Relaxed structures: Mg3Sc2Au2Zn

One point defect at a time was put into Mg3Sc2Au2Zn: Sc vacancy; Au-on-Sc antisite; Zn-on-Au antisite (14-fold site). The perfect cell has 32 atoms. Its lattice was held, and the atoms relaxed.

A neutral Sc vacancy in Mg3Sc2Au2Zn (P-4m2), 32-atom cell, relaxed in r2SCAN:
{"group": "Imm2", "cell": {"a": 9.38, "b": 9.38, "c": 13.493}, "sites": [["Au", "4c", 0.2427, 0, 0.5], ["Au", "4c", 0.2478, 0, 0.9996], ["Au", "4d", 0, 0.2462, 0.751], ["Au", "4d", 0, 0.2612, 0.2497], ["Mg", "2a", 0, 0, 0.1109], ["Mg", "2a", 0, 0, 0.6288], ["Mg", "2b", 0, 0.5, 0.111], ["Mg", "2b", 0, 0.5, 0.6333], ["Mg", "4c", 0.1669, 0, 0.2892], ["Mg", "4c", 0.2352, 0.5, 0.2469], ["Mg", "8e", 0.2399, 0.2422, 0.8796], ["Sc", "2a", 0, 0, 0.8779], ["Sc", "2b", 0, 0.5, 0.3967], ["Sc", "2b", 0, 0.5, 0.8702], ["Sc", "8e", 0.2381, 0.2606, 0.6197], ["Zn", "4d", 0, 0.171, 0.4584], ["Zn", "4d", 0, 0.2497, 0.0013]]}

A neutral Sc vacancy in Mg3Sc2Au2Zn (P-4m2), 32-atom cell, relaxed in PBEsol:
{"group": "Imm2", "cell": {"a": 9.32, "b": 9.32, "c": 13.418}, "sites": [["Au", "4c", 0.2435, 0, 0.4999], ["Au", "4c", 0.2475, 0, 0.9996], ["Au", "4d", 0, 0.2458, 0.7513], ["Au", "4d", 0, 0.2617, 0.2491], ["Mg", "2a", 0, 0, 0.1113], ["Mg", "2a", 0, 0, 0.6284], ["Mg", "2b", 0, 0.5, 0.111], ["Mg", "2b", 0, 0.5, 0.6323], ["Mg", "4c", 0.1679, 0, 0.2887], ["Mg", "4c", 0.2358, 0.5, 0.2469], ["Mg", "8e", 0.24, 0.2423, 0.8797], ["Sc", "2a", 0, 0, 0.8781], ["Sc", "2b", 0, 0.5, 0.396], ["Sc", "2b", 0, 0.5, 0.8704], ["Sc", "8e", 0.2384, 0.2602, 0.6196], ["Zn", "4d", 0, 0.1735, 0.4598], ["Zn", "4d", 0, 0.25, 0.0016]]}

A neutral Au-on-Sc antisite in Mg3Sc2Au2Zn (P-4m2), 32-atom cell, relaxed in r2SCAN:
32
Lattice="0 9.3796 0 -9.3796 0 0 4.6898 4.6898 6.7467" pbc="T T T"
Mg 0 0.588 0.212
Mg 0 4.102 0.212
Sc 0 7.035 1.536
Sc -4.69 2.345 1.704
Mg -7.037 4.69 1.741
Mg -2.343 4.69 1.741
Sc -4.69 7.035 1.75
Mg -7.037 9.379 1.741
Mg -2.343 9.379 1.741
Au 0 2.345 2.238
Au -4.69 4.615 3.28
Zn -2.2 7.035 3.307
Zn 2.2 7.035 3.307
Au -4.69 9.454 3.28
Zn -6.972 2.345 3.372
Zn -2.407 2.345 3.372
Au 0 4.935 3.474
Au 0 9.135 3.474
Mg -4.69 7.035 4.721
Sc -2.426 4.685 4.989
Sc 2.426 4.685 4.989
Sc -2.426 9.384 4.989
Sc 2.426 9.384 4.989
Mg 0 11.724 4.956
Mg 0 7.035 5.082
Mg -4.69 11.724 5.116
Au -2.29 7.035 6.653
Au 2.29 7.035 6.653
Mg 0 9.413 6.701
Au -2.25 11.724 6.71
Au 2.25 11.724 6.71
Mg 0 14.036 6.701

A neutral Au-on-Sc antisite in Mg3Sc2Au2Zn (P-4m2), 32-atom cell, relaxed in PBEsol:
32
Lattice="0 9.3203 0 -9.3203 0 0 4.6601 4.6601 6.7088" pbc="T T T"
Mg 0 0.517 0.183
Mg 0 4.143 0.183
Sc 0 6.99 1.547
Sc -4.66 2.33 1.689
Mg -6.994 4.654 1.735
Mg -2.326 4.654 1.735
Mg -6.994 9.326 1.735
Mg -2.326 9.326 1.735
Sc -4.66 6.99 1.758
Au 0 2.33 2.167
Au -4.66 4.578 3.278
Zn -2.192 6.99 3.296
Zn 2.192 6.99 3.296
Au -4.66 9.402 3.278
Zn -6.923 2.33 3.351
Zn -2.397 2.33 3.351
Au 0 4.888 3.446
Au 0 9.093 3.446
Mg -4.66 6.99 4.716
Mg 0 11.65 4.897
Sc -2.4 4.655 4.957
Sc 2.4 4.655 4.957
Sc -2.4 9.326 4.957
Sc 2.4 9.326 4.957
Mg 0 6.99 5.061
Mg -4.66 11.65 5.1
Au -2.294 6.99 6.626
Au 2.294 6.99 6.626
Mg 0 9.372 6.668
Au -2.237 11.65 6.678
Au 2.237 11.65 6.678
Mg 0 13.929 6.668

A neutral Zn-on-Au antisite (14-fold site) in Mg3Sc2Au2Zn (P-4m2), 32-atom cell, relaxed in r2SCAN:
{"group": "I-4m2", "cell": {"a": 9.38, "c": 13.493}, "sites": [["Au", "2c", 0, 0.5, 0.25], ["Au", "4e", 0, 0, 0.25], ["Au", "8g", 0.2498, 0.2498, 0.5], ["Mg", "8h", 0.2479, 0.2521, 0.25], ["Mg", "8i", 0, 0.249, 0.878], ["Mg", "8i", 0, 0.251, 0.3794], ["Sc", "8i", 0, 0.2484, 0.6184], ["Sc", "8i", 0, 0.2503, 0.1173], ["Zn", "2a", 0, 0, 0], ["Zn", "2b", 0, 0, 0.5], ["Zn", "2d", 0, 0.5, 0.75], ["Zn", "4f", 0, 0.5, 0.5032]]}

A neutral Zn-on-Au antisite (14-fold site) in Mg3Sc2Au2Zn (P-4m2), 32-atom cell, relaxed in PBEsol:
{"group": "I-4m2", "cell": {"a": 9.32, "c": 13.418}, "sites": [["Au", "2b", 0, 0, 0.5], ["Au", "4f", 0, 0.5, 0.5001], ["Au", "8h", 0.2498, 0.2502, 0.75], ["Mg", "8g", 0.2478, 0.2478, 0.5], ["Mg", "8i", 0, 0.2491, 0.6297], ["Mg", "8i", 0, 0.2509, 0.1282], ["Sc", "8i", 0, 0.2498, 0.3674], ["Sc", "8i", 0, 0.2512, 0.8686], ["Zn", "2a", 0, 0, 0], ["Zn", "2c", 0, 0.5, 0.25], ["Zn", "2d", 0, 0.5, 0.75], ["Zn", "4e", 0, 0, 0.2473]]}
